Relaxed structures: MgCd2Zn3Te6

In MgCd2Zn3Te6, one Te atom in 12 (site 3 of 6) was replaced by Cl, As or Se. All runs used one cell of 24 atoms, in which the atoms and the lattice relaxed.

MgCd2Zn3Te6 (Pmm2), relaxed in r2SCAN+rVV10:
{"group": "Pmm2", "cell": {"a": 4.426, "b": 4.431, "c": 19.0}, "sites": [["Cd", "1a", 0, 0, 0.0027], ["Cd", "1a", 0, 0, 0.3377], ["Mg", "1d", 0.5, 0.5, 0.8251], ["Te", "1b", 0, 0.5, 0.0932], ["Te", "1b", 0, 0.5, 0.4281], ["Te", "1b", 0, 0.5, 0.7372], ["Te", "1c", 0.5, 0, 0.247], ["Te", "1c", 0.5, 0, 0.5822], ["Te", "1c", 0.5, 0, 0.912], ["Zn", "1a", 0, 0, 0.6597], ["Zn", "1d", 0.5, 0.5, 0.1702], ["Zn", "1d", 0.5, 0.5, 0.505]]}

MgCd2Zn3Te6 (Pmm2), relaxed in r2SCAN50:
{"group": "Pmm2", "cell": {"a": 4.428, "b": 4.431, "c": 19.003}, "sites": [["Cd", "1c", 0.5, 0, 0.0023], ["Cd", "1c", 0.5, 0, 0.3372], ["Mg", "1b", 0, 0.5, 0.8258], ["Te", "1a", 0, 0, 0.2472], ["Te", "1a", 0, 0, 0.5825], ["Te", "1a", 0, 0, 0.9123], ["Te", "1d", 0.5, 0.5, 0.0922], ["Te", "1d", 0.5, 0.5, 0.4271], ["Te", "1d", 0.5, 0.5, 0.7385], ["Zn", "1b", 0, 0.5, 0.1697], ["Zn", "1b", 0, 0.5, 0.5047], ["Zn", "1c", 0.5, 0, 0.6605]]}

Cl substituting for Te (site 3 of 6) in MgCd2Zn3Te6 (Pmm2), 1 in 12, relaxed in r2SCAN:
24
Lattice="-4.4763 4.5118 0.0304 -4.4766 -4.512 0.0304 4.3471 0.0001 18.8661" pbc="T T T"
Cd -0.015 -0.002 0.027
Cd -4.515 -0.002 0.101
Te -4.486 -2.269 1.774
Te -4.486 2.266 1.774
Zn -2.238 -2.262 3.232
Zn -2.238 2.259 3.231
Te -6.685 -0.002 4.718
Te -2.247 -0.002 4.674
Cd 0.008 -0.001 6.351
Cd -4.442 -0.001 6.458
Te -4.417 -2.291 8.144
Te -4.417 2.288 8.145
Zn -2.162 -2.305 9.563
Zn -2.162 2.298 9.56
Cl 2.459 0.003 10.807
Te -2.361 -0.003 10.905
Zn -4.561 -0.001 12.364
Zn -0.781 -0.001 12.951
Te -0.169 -2.345 13.885
Te -0.169 2.343 13.884
Mg -2.394 -2.273 15.603
Mg -2.394 2.269 15.604
Te -2.388 -0.002 17.201
Te 2.054 -0.001 17.197

Cl substituting for Te (site 3 of 6) in MgCd2Zn3Te6 (Pmm2), 1 in 12, relaxed in PBEsol:
24
Lattice="-4.4419 4.4696 0.034 -4.442 -4.4697 0.0342 4.297 -0.0003 18.7317" pbc="T T T"
Cd -0.024 -0.002 0.037
Cd -4.481 -0.002 0.124
Te -4.452 -2.251 1.777
Te -4.452 2.248 1.777
Zn -2.219 -2.244 3.215
Zn -2.219 2.241 3.215
Te -2.23 -0.002 4.643
Te -6.63 -0.002 4.701
Cd 0.006 -0.001 6.296
Cd -4.4 -0.001 6.411
Te -4.375 -2.27 8.075
Te -4.374 2.267 8.074
Zn -2.135 -2.283 9.476
Zn -2.134 2.282 9.478
Cl 2.432 -0.002 10.69
Te -2.356 -0.001 10.813
Zn -4.547 -0.002 12.252
Zn -0.845 -0.002 12.902
Te -0.186 -2.34 13.783
Te -0.185 2.335 13.783
Mg -2.39 -2.248 15.506
Mg -2.39 2.243 15.506
Te -2.388 -0.002 17.12
Te 2.012 -0.002 17.105

Cl substituting for Te (site 3 of 6) in MgCd2Zn3Te6 (Pmm2), 1 in 12, relaxed in r2SCAN+rVV10:
24
Lattice="-4.4416 4.4963 0.022 -4.4411 -4.4958 0.0217 4.3478 0.0003 18.7145" pbc="T T T"
Cd -0.011 -0.002 0.026
Cd -4.47 -0.001 0.096
Te -4.444 -2.263 1.75
Te -4.445 2.26 1.751
Zn -2.216 -2.258 3.209
Zn -2.216 2.255 3.209
Te -2.229 -0.002 4.629
Te -6.632 -0.001 4.676
Cd -0.002 -0.002 6.317
Cd -4.403 -0.001 6.412
Te -4.387 -2.28 8.083
Te -4.387 2.277 8.084
Zn -2.153 -2.318 9.506
Zn -2.153 2.317 9.508
Te -2.325 -0.001 10.785
Cl 2.396 -0.001 10.767
Zn -4.509 -0.001 12.235
Zn -0.704 -0.001 12.784
Te -0.109 -2.332 13.738
Te -0.11 2.33 13.738
Mg -2.319 -2.261 15.452
Mg -2.32 2.26 15.452
Te -2.322 -0.001 17.043
Te 2.081 -0.001 17.042

Cl substituting for Te (site 3 of 6) in MgCd2Zn3Te6 (Pmm2), 1 in 12, relaxed in HSE06 (doubtful: this method may have relaxed the cell to another structure than the given one):
24
Lattice="-4.4966 4.4641 0.0468 -4.4955 -4.463 0.045 4.3022 0.0033 19.1035" pbc="T T T"
Cd -4.509 0.001 0.101
Te -4.5 -2.251 1.807
Te -4.501 2.25 1.81
Zn -2.238 -2.249 3.243
Zn -2.237 2.245 3.243
Te -2.25 -0.002 4.726
Te -6.696 -0.002 4.814
Cd 0.015 -0.002 6.37
Cd -4.431 0.001 6.512
Te -4.419 -2.275 8.219
Te -4.419 2.274 8.223
Zn -2.151 -2.245 9.615
Zn -2.149 2.241 9.615
Cl -6.46 0.002 10.924
Te -2.388 -0.001 11.058
Zn -4.531 0.003 12.623
Zn -1.392 0.003 13.53
Te -0.228 -2.318 14.114
Te -0.23 2.325 14.118
Mg -2.458 -2.21 15.809
Mg -2.46 2.219 15.812
Te 1.985 0.004 17.425
Te -2.457 0.004 17.511
Cd 4.263 0.002 19.093

As substituting for Te (site 3 of 6) in MgCd2Zn3Te6 (Pmm2), 1 in 12, spin-polarized, relaxed in r2SCAN:
24
Lattice="-4.4245 4.4237 0 -4.4245 -4.4237 0 4.4245 0 18.9523" pbc="T T T"
Cd -4.409 0 0.018
Cd -0.015 0 0.018
Te -4.424 -2.212 1.766
Te -4.424 2.212 1.766
Zn -2.212 -2.225 3.245
Zn -2.212 2.225 3.245
Te -6.637 0 4.746
Te -2.212 0 4.713
Cd -4.402 0 6.483
Cd -0.022 0 6.483
Te -4.424 -2.212 8.216
Te -4.424 2.212 8.216
Zn -2.212 -2.363 9.742
Zn -2.212 2.363 9.742
Te -2.212 0 11.03
As 2.212 0 11.038
Zn -4.572 0 12.347
Zn 0.148 0 12.347
Te 0 -2.212 13.873
Te 0 2.212 13.873
Mg -2.212 -2.192 15.55
Mg -2.212 2.192 15.55
Te 2.212 0 17.217
Te -2.212 0 17.254

As substituting for Te (site 3 of 6) in MgCd2Zn3Te6 (Pmm2), 1 in 12, spin-polarized, relaxed in PBEsol:
24
Lattice="-4.3896 4.387 0 -4.3896 -4.387 0 4.3896 0 18.794" pbc="T T T"
Cd -4.373 0 0.032
Cd -0.016 0 0.032
Te -4.39 -2.193 1.759
Te -4.39 2.193 1.759
Zn -2.195 -2.207 3.224
Zn -2.195 2.207 3.224
Te -6.584 0 4.713
Te -2.195 0 4.68
Cd -4.369 0 6.426
Cd -0.021 0 6.426
Te -4.39 -2.193 8.14
Te -4.39 2.193 8.14
Zn -2.195 -2.335 9.645
Zn -2.195 2.335 9.645
Te -2.195 0 10.93
As 2.195 0 10.931
Zn -4.534 0 12.234
Zn 0.145 0 12.234
Te 0 -2.193 13.739
Te 0 2.193 13.739
Mg -2.195 -2.172 15.425
Mg -2.195 2.172 15.425
Te -2.195 0 17.136
Te 2.195 0 17.096

As substituting for Te (site 3 of 6) in MgCd2Zn3Te6 (Pmm2), 1 in 12, spin-polarized, relaxed in r2SCAN+rVV10:
24
Lattice="-4.3986 4.3983 0 -4.3986 -4.3983 0 4.3986 0 18.8599" pbc="T T T"
Cd -4.381 0 0.022
Cd -0.017 0 0.022
Te -4.399 -2.199 1.762
Te -4.399 2.199 1.762
Zn -2.199 -2.214 3.233
Zn -2.199 2.214 3.233
Te -6.598 0 4.727
Te -2.199 0 4.691
Cd -4.375 0 6.452
Cd -0.023 0 6.452
Te -4.399 -2.199 8.177
Te -4.399 2.199 8.177
Zn -2.199 -2.347 9.691
Zn -2.199 2.347 9.691
Te -2.199 0 10.974
As 2.199 0 10.979
Zn -4.545 0 12.282
Zn 0.146 0 12.282
Te 0 -2.199 13.798
Te 0 2.199 13.798
Mg -2.199 -2.177 15.473
Mg -2.199 2.177 15.473
Te 2.199 0 17.133
Te -2.199 0 17.175

Se substituting for Te (site 3 of 6) in MgCd2Zn3Te6 (Pmm2), 1 in 12, relaxed in r2SCAN:
24
Lattice="-4.4251 4.4294 0 -4.4251 -4.4294 0 4.4251 0 18.9824" pbc="T T T"
Cd -4.403 0 0.028
Cd -0.022 0 0.028
Te -4.425 -2.215 1.767
Te -4.425 2.215 1.767
Zn -2.213 -2.234 3.249
Zn -2.213 2.234 3.249
Te -2.213 0 4.701
Te -6.638 0 4.755
Cd -4.392 0 6.471
Cd -0.033 0 6.471
Te -4.425 -2.215 8.208
Te -4.425 2.215 8.208
Zn -2.213 -2.31 9.684
Zn -2.213 2.31 9.684
Te -2.213 0 11.052
Se 2.213 0 11.057
Zn -4.517 0 12.431
Zn 0.092 0 12.431
Te 0 -2.215 13.915
Te 0 2.215 13.915
Mg -2.213 -2.186 15.599
Mg -2.213 2.186 15.599
Te 2.213 0 17.24
Te -2.213 0 17.295

Se substituting for Te (site 3 of 6) in MgCd2Zn3Te6 (Pmm2), 1 in 12, relaxed in PBEsol:
24
Lattice="-4.3902 4.3951 0 -4.3902 -4.3951 0 4.3902 0 18.8229" pbc="T T T"
Cd -4.364 0 0.042
Cd -0.026 0 0.042
Te -4.39 -2.198 1.759
Te -4.39 2.198 1.759
Zn -2.195 -2.22 3.228
Zn -2.195 2.22 3.228
Te -6.585 0 4.723
Te -2.195 0 4.662
Cd -4.355 0 6.414
Cd -0.035 0 6.414
Te -4.39 -2.198 8.129
Te -4.39 2.198 8.129
Zn -2.195 -2.292 9.591
Zn -2.195 2.292 9.591
Te -2.195 0 10.948
Se 2.195 0 10.952
Zn -4.482 0 12.315
Zn 0.092 0 12.315
Te 0 -2.198 13.784
Te 0 2.198 13.784
Mg -2.195 -2.164 15.474
Mg -2.195 2.164 15.474
Te 2.195 0 17.115
Te -2.195 0 17.18

Se substituting for Te (site 3 of 6) in MgCd2Zn3Te6 (Pmm2), 1 in 12, relaxed in r2SCAN+rVV10:
24
Lattice="-4.3995 4.4046 0 -4.3995 -4.4046 0 4.3995 0 18.8891" pbc="T T T"
Cd -4.373 0 0.032
Cd -0.027 0 0.032
Te -4.399 -2.202 1.762
Te -4.399 2.202 1.762
Zn -2.2 -2.225 3.236
Zn -2.2 2.225 3.236
Te -6.599 0 4.738
Te -2.2 0 4.675
Cd -4.362 0 6.441
Cd -0.037 0 6.441
Te -4.399 -2.202 8.168
Te -4.399 2.202 8.168
Zn -2.2 -2.299 9.635
Zn -2.2 2.299 9.635
Te -2.2 0 10.994
Se 2.2 0 10.999
Zn -4.492 0 12.364
Zn 0.092 0 12.364
Te 0 -2.202 13.841
Te 0 2.202 13.841
Mg -2.2 -2.17 15.522
Mg -2.2 2.17 15.522
Te -2.2 0 17.218
Te 2.2 0 17.153

Se substituting for Te (site 3 of 6) in MgCd2Zn3Te6 (Pmm2), 1 in 12, relaxed in r2SCAN50:
24
Lattice="-4.4014 4.4049 0 -4.4014 -4.4049 0 4.4014 0 18.8916" pbc="T T T"
Cd -4.382 0 0.024
Cd -0.02 0 0.024
Te -4.401 -2.202 1.743
Te -4.401 2.202 1.743
Zn -2.201 -2.22 3.228
Zn -2.201 2.22 3.228
Te -6.602 0 4.734
Te -2.201 0 4.687
Cd -4.372 0 6.433
Cd -0.03 0 6.433
Te -4.401 -2.202 8.15
Te -4.401 2.202 8.15
Zn -2.201 -2.297 9.631
Zn -2.201 2.297 9.631
Te -2.201 0 11.002
Se 2.201 0 11.005
Zn -4.494 0 12.381
Zn 0.093 0 12.381
Te 0 -2.202 13.869
Te 0 2.202 13.869
Mg -2.201 -2.176 15.538
Mg -2.201 2.176 15.538
Te -2.201 0 17.217
Te 2.201 0 17.168

Se substituting for Te (site 3 of 6) in MgCd2Zn3Te6 (Pmm2), 1 in 12, relaxed in HSE06:
24
Lattice="-4.439 4.4425 0 -4.439 -4.4425 0 4.439 0 19.0221" pbc="T T T"
Cd -4.419 0 0.021
Cd -0.02 0 0.021
Te -4.439 -2.221 1.756
Te -4.439 2.221 1.756
Zn -2.22 -2.239 3.249
Zn -2.22 2.239 3.249
Te -2.22 0 4.715
Te -6.659 0 4.764
Cd -4.409 0 6.478
Cd -0.03 0 6.478
Te -4.439 -2.221 8.21
Te -4.439 2.221 8.21
Zn -2.22 -2.315 9.698
Zn -2.22 2.315 9.698
Te -2.22 0 11.081
Se 2.22 0 11.084
Zn -4.531 0 12.471
Zn 0.092 0 12.471
Te 0 -2.221 13.967
Te 0 2.221 13.967
Mg -2.22 -2.194 15.644
Mg -2.22 2.194 15.644
Te -2.22 0 17.332
Te 2.22 0 17.282
